Relaxed structures: In4N2PAs

In In4N2PAs, one N atom in 8 (site 1 of 2) was replaced by O or S. All runs used one cell of 32 atoms, in which the atoms and the lattice relaxed.

In4N2PAs (P1), relaxed in r2SCAN:
32
Lattice="-6.5849 -5.7971 -0.0212 -5.411 1.9337 -6.6317 1.1515 -7.7026 -6.5816" pbc="T T T"
In -9.98 -9.634 -11.994
N -7.85 -9.637 -11.59
In -7.496 -7.709 -10.382
As -4.911 -7.707 -9.927
As -4.905 -3.849 -9.935
In -3.965 -9.632 -8.573
In -10.538 -7.712 -8.608
In -3.959 -5.774 -8.58
N -8.403 -7.715 -8.26
N -8.398 -3.856 -8.268
N -1.824 -5.776 -8.232
In -8 -9.645 -7.065
In -7.994 -5.787 -7.072
In -7.989 -1.929 -7.08
In -1.42 -7.706 -7.037
P -5.473 -9.642 -6.617
P 1.106 -7.704 -6.589
P -5.467 -5.784 -6.625
P -5.462 -1.926 -6.632
In -4.563 -7.709 -5.369
In -4.557 -3.851 -5.376
In -4.552 0.007 -5.384
N -2.433 -7.712 -4.965
N -9.007 -5.792 -5.001
N -2.427 -3.854 -4.972
In -2.08 -5.784 -3.758
In -8.653 -3.865 -3.794
In -2.074 -1.926 -3.765
As -6.073 -7.721 -3.331
As -6.068 -3.863 -3.338
In -5.122 -5.788 -1.984
N -2.981 -1.932 -1.643

In4N2PAs (P1), relaxed in HSE12s:
32
Lattice="-6.5493 -5.766 -0.0238 -5.3841 1.9229 -6.6001 1.1522 -7.6722 -6.5592" pbc="T T T"
In -9.921 -9.593 -11.947
N -7.806 -9.594 -11.544
In -7.449 -7.675 -10.339
As -4.877 -7.677 -9.89
As -4.874 -3.837 -9.894
In -10.481 -7.68 -8.574
In -3.939 -9.594 -8.542
In -3.935 -5.754 -8.546
N -8.36 -7.678 -8.228
N -1.814 -5.753 -8.2
N -8.356 -3.838 -8.233
In -7.951 -9.6 -7.039
In -1.405 -7.674 -7.011
In -7.948 -5.759 -7.043
In -7.945 -1.919 -7.047
P -5.438 -9.598 -6.595
P 1.108 -7.673 -6.567
P -5.435 -5.758 -6.6
P -5.431 -1.918 -6.604
In -4.534 -7.676 -5.351
In -4.531 -3.835 -5.355
In -4.528 0.005 -5.36
N -8.961 -5.762 -4.981
N -2.415 -3.836 -4.953
N -2.418 -7.676 -4.948
In -8.604 -3.843 -3.776
In -2.062 -5.758 -3.744
In -2.058 -1.917 -3.748
As -6.036 -7.685 -3.322
As -6.033 -3.845 -3.327
In -5.094 -5.762 -1.979
N -2.969 -1.921 -1.637

In4N2PAs (P1), relaxed in HSE06:
32
Lattice="-6.5627 -5.7847 -0.0232 -5.3941 1.9288 -6.6214 1.1532 -7.6947 -6.5792" pbc="T T T"
In -9.946 -9.623 -11.984
N -7.822 -9.623 -11.581
In -7.464 -7.699 -10.373
As -4.887 -7.7 -9.919
As -4.883 -3.848 -9.924
In -3.95 -9.622 -8.568
In -10.505 -7.703 -8.6
In -3.946 -5.77 -8.572
N -8.375 -7.702 -8.254
N -8.371 -3.85 -8.259
N -1.816 -5.77 -8.226
In -7.967 -9.63 -7.061
In -7.963 -5.778 -7.066
In -7.959 -1.925 -7.07
In -1.408 -7.697 -7.033
P -5.449 -9.628 -6.614
P 1.11 -7.696 -6.586
P -5.445 -5.776 -6.619
P -5.441 -1.924 -6.624
In -4.548 -7.7 -5.367
In -4.544 -3.847 -5.372
In -4.54 0.005 -5.376
N -2.424 -7.7 -4.964
N -8.979 -5.781 -4.997
N -2.42 -3.848 -4.969
In -2.066 -5.775 -3.756
In -8.621 -3.856 -3.789
In -2.062 -1.923 -3.761
As -6.048 -7.709 -3.33
As -6.044 -3.857 -3.335
In -5.107 -5.78 -1.984
N -2.973 -1.927 -1.642

S substituting for N (site 1 of 2) in In4N2PAs (P1), 1 in 8, relaxed in r2SCAN:
32
Lattice="-6.5548 -5.9068 -0.0056 -5.3692 1.9696 -6.7196 1.1919 -7.8822 -6.7196" pbc="T T T"
In -9.908 -9.868 -12.204
N -7.758 -9.857 -11.869
In -7.44 -7.936 -10.517
As -4.842 -7.949 -10.147
As -4.835 -3.866 -10.131
In -4.246 -5.913 -8.793
In -3.925 -9.845 -8.726
In -10.482 -7.863 -8.711
N -8.331 -7.816 -8.361
S -1.745 -5.912 -8.366
N -8.337 -3.94 -8.41
In -7.938 -5.87 -7.218
In -7.937 -2.009 -7.234
In -7.873 -9.514 -6.96
In -1.325 -8.214 -6.949
P -5.356 -9.829 -6.707
P -5.406 -1.974 -6.725
P -5.367 1.943 -6.724
P -5.425 -5.902 -6.648
In -4.506 -3.909 -5.46
In -4.507 -0.016 -5.478
In -4.501 -7.88 -5.441
N -8.923 -5.92 -5.126
N -2.379 -7.947 -4.984
N -2.386 -3.855 -5.001
In -8.449 -3.938 -4.194
In -2.054 -5.889 -3.823
In -2.04 -1.93 -3.778
As -5.999 -7.889 -3.377
As -5.965 -3.935 -3.375
In -5.118 -5.927 -2.042
N -2.971 -2.028 -1.638

S substituting for N (site 1 of 2) in In4N2PAs (P1), 1 in 8, relaxed in PBEsol:
32
Lattice="-6.539 -5.8759 -0.0096 -5.3604 1.9594 -6.6923 1.1852 -7.8412 -6.6885" pbc="T T T"
In -9.886 -9.817 -12.155
N -7.743 -9.801 -11.819
In -7.434 -7.893 -10.475
As -4.841 -7.91 -10.11
As -4.833 -3.84 -10.089
In -4.236 -5.882 -8.753
In -3.915 -9.791 -8.686
In -10.455 -7.821 -8.67
N -8.317 -3.92 -8.375
N -8.311 -7.775 -8.329
S -1.741 -5.882 -8.329
In -7.921 -5.84 -7.19
In -7.925 -1.998 -7.206
In -7.86 -9.469 -6.935
In -1.327 -8.166 -6.921
P -5.351 -9.779 -6.681
P -5.404 -1.964 -6.696
P -5.361 1.935 -6.701
P -5.42 -5.871 -6.616
In -4.495 -0.014 -5.46
In -4.489 -7.84 -5.42
In -4.496 -3.887 -5.436
N -8.902 -5.894 -5.108
N -2.374 -7.9 -4.961
N -2.381 -3.839 -4.977
In -8.437 -3.918 -4.177
In -2.056 -5.86 -3.81
In -2.044 -1.92 -3.765
As -5.993 -7.853 -3.368
As -5.959 -3.914 -3.361
In -5.1 -5.901 -2.037
N -2.96 -2.017 -1.634

S substituting for N (site 1 of 2) in In4N2PAs (P1), 1 in 8, relaxed in HSE12s:
32
Lattice="-6.5369 -5.8778 -0.0088 -5.3576 1.9597 -6.6889 1.186 -7.8442 -6.6868" pbc="T T T"
In -9.88 -9.82 -12.15
N -7.745 -9.814 -11.816
In -7.424 -7.896 -10.47
As -4.833 -7.911 -10.099
As -4.826 -3.847 -10.085
In -3.912 -9.798 -8.684
In -10.451 -7.824 -8.673
In -4.232 -5.884 -8.749
N -8.322 -3.92 -8.373
N -8.315 -7.778 -8.322
S -1.746 -5.884 -8.327
In -7.922 -5.842 -7.187
In -7.921 -2 -7.203
In -7.856 -9.464 -6.929
In -1.324 -8.178 -6.916
P -5.347 -9.78 -6.677
P -5.395 -1.967 -6.695
P -5.357 1.932 -6.693
P -5.415 -5.874 -6.617
In -4.493 -0.018 -5.453
In -4.485 -7.843 -5.415
In -4.49 -3.891 -5.434
N -8.906 -5.886 -5.106
N -2.377 -7.913 -4.967
N -2.384 -3.833 -4.982
In -8.429 -3.919 -4.181
In -2.049 -5.86 -3.803
In -2.037 -1.923 -3.761
As -5.985 -7.849 -3.363
As -5.953 -3.914 -3.362
In -5.1 -5.896 -2.034
N -2.967 -2.019 -1.63

S substituting for N (site 1 of 2) in In4N2PAs (P1), 1 in 8, relaxed in HSE06:
32
Lattice="-6.5503 -5.8945 -0.0077 -5.3676 1.9655 -6.7074 1.1896 -7.8665 -6.7061" pbc="T T T"
In -9.902 -9.848 -12.184
N -7.759 -9.84 -11.848
In -7.436 -7.917 -10.498
As -4.84 -7.933 -10.128
As -4.833 -3.859 -10.112
In -4.24 -5.902 -8.773
In -3.922 -9.826 -8.708
In -10.474 -7.846 -8.696
S -1.747 -5.901 -8.35
N -8.337 -3.931 -8.395
N -8.33 -7.801 -8.345
In -7.935 -5.858 -7.205
In -7.935 -2.005 -7.221
In -7.87 -9.493 -6.949
In -1.326 -8.199 -6.936
P -5.356 -9.808 -6.695
P -5.405 -1.971 -6.713
P -5.367 1.938 -6.712
P -5.424 -5.89 -6.635
In -4.502 -3.901 -5.45
In -4.504 -0.016 -5.47
In -4.496 -7.865 -5.431
N -8.922 -5.904 -5.119
N -2.381 -7.933 -4.98
N -2.387 -3.846 -4.995
In -8.445 -3.93 -4.19
In -2.052 -5.877 -3.814
In -2.039 -1.928 -3.772
As -5.995 -7.873 -3.372
As -5.964 -3.926 -3.371
In -5.113 -5.914 -2.039
N -2.972 -2.024 -1.634
